Relaxed structures: Ba3AlAs3

Biaxial strain was applied to Ba3AlAs3 in the (001) plane. Positive strain is tensile. The atoms and the rest of the lattice relaxed, so that the only stress is the imposed one.

Ba3AlAs3 (Cmce), +1.5% biaxial strain in the (001) plane, relaxed in PBEsol:
{"group": "Cmce", "cell": {"a": 20.014, "b": 6.918, "c": 13.111}, "sites": [["Al", "8d", 0.0823, 0, 0], ["As", "8f", 0, 0.204, 0.0969], ["As", "16g", 0.156, 0.1929, 0.8814], ["Ba", "8f", 0, 0.1676, 0.3482], ["Ba", "16g", 0.1758, 0.1907, 0.6296]]}

Ba3AlAs3 (Cmce), +3% biaxial strain in the (001) plane, relaxed in PBEsol:
{"group": "Cmce", "cell": {"a": 20.31, "b": 7.02, "c": 13.009}, "sites": [["Al", "8d", 0.0818, 0, 0], ["As", "8f", 0, 0.2019, 0.0971], ["As", "16g", 0.1551, 0.1932, 0.8815], ["Ba", "8f", 0, 0.1647, 0.3491], ["Ba", "16g", 0.1761, 0.1933, 0.6294]]}

Ba3AlAs3 (Cmce), +4.5% biaxial strain in the (001) plane, relaxed in PBEsol:
{"group": "Cmce", "cell": {"a": 20.606, "b": 7.122, "c": 12.919}, "sites": [["Al", "8d", 0.0811, 0, 0], ["As", "8f", 0, 0.2005, 0.0969], ["As", "16g", 0.1541, 0.1926, 0.8815], ["Ba", "8f", 0, 0.162, 0.3495], ["Ba", "16g", 0.1762, 0.1968, 0.6293]]}

Ba3AlAs3 (Cmce), +4.5% biaxial strain in the (001) plane, other dimensions held, relaxed in PBEsol:
{"group": "Cmce", "cell": {"a": 20.606, "b": 7.122, "c": 13.212}, "sites": [["Al", "8d", 0.0814, 0, 0], ["As", "8f", 0, 0.199, 0.0967], ["As", "16g", 0.1545, 0.1927, 0.8827], ["Ba", "8f", 0, 0.1668, 0.3501], ["Ba", "16g", 0.176, 0.198, 0.6293]]}
